Crystal record: AgAu3In4O8 (Imm2)

This crystal was modelled from AgAlO2 (P63/mmc) by replacing 75% of the Ag by Au in an ordered pattern, then replacing Al by In.

Structure relaxed by r2SCAN in the program VASP. Also run on that structure: the hybrid HSE06 (VASP). Relaxed separately: PBEsol (VASP) and the machine-learned potential MACE-MPA-0.

Computing times, on virtual CPUs of a shared Intel Xeon server
Method | k-points | One run
r2SCAN (VASP) | 8×8×8 | 4.2 min on 16 CPUs
PBEsol (VASP) | 8×8×8 | 3.7 min on 8 CPUs
mBJ (VASP) | 8×8×8 | 13 min on 4 CPUs
HLE17 (VASP) | 8×8×8 | 18 min on 4 CPUs
HSE06 (VASP) | 4×4×4 | 76 min on 16 CPUs
MACE-MPA-0 | n/a | under 1 s on 1 CPU
One run is the wall time to compute the 16-atom cell from scratch, at fixed geometry with those k-points, plus any analysis of its bands, orbitals and charges, which differs between methods.

The crystal is orthorhombic, Imm2 (No. 44), with a = 3.316 Å, b = 24.936 Å, c = 5.735 Å. Its sites are O 4d (0, 0.1681, 0.664), 4d (0, 0.3327, 0.669), 4d (0, 0.0819, 0.333), 4d (0, 0.4158, 0.334); In 4d (0, 0.1258, 0.999), 4d (0, 0.3746, 0.001); Au 4d (0, 0.2503, 0.667), 2a (0, 0, 0.333); Ag 2b (0, 1/2, 0.334). In has 6 O at 2.16 to 2.21 Å.

Method | Band gap (eV) | Formation energy (eV/atom) | Volume per atom (Å³) | Bulk modulus (GPa)
r2SCAN | 0.25 | −1.221 | 14.82 | n/a
HSE06 | 1.03 | n/a | n/a | n/a
PBEsol | 0.00 | −1.059 | 14.66 | n/a
MACE-MPA-0 | n/a | −1.136 | 15.58 | 105

The r2SCAN gap is so narrow that the bands may be crossed or inverted.

At 0 K, MACE-MPA-0 finds no imaginary vibration in a supercell of 32 atoms.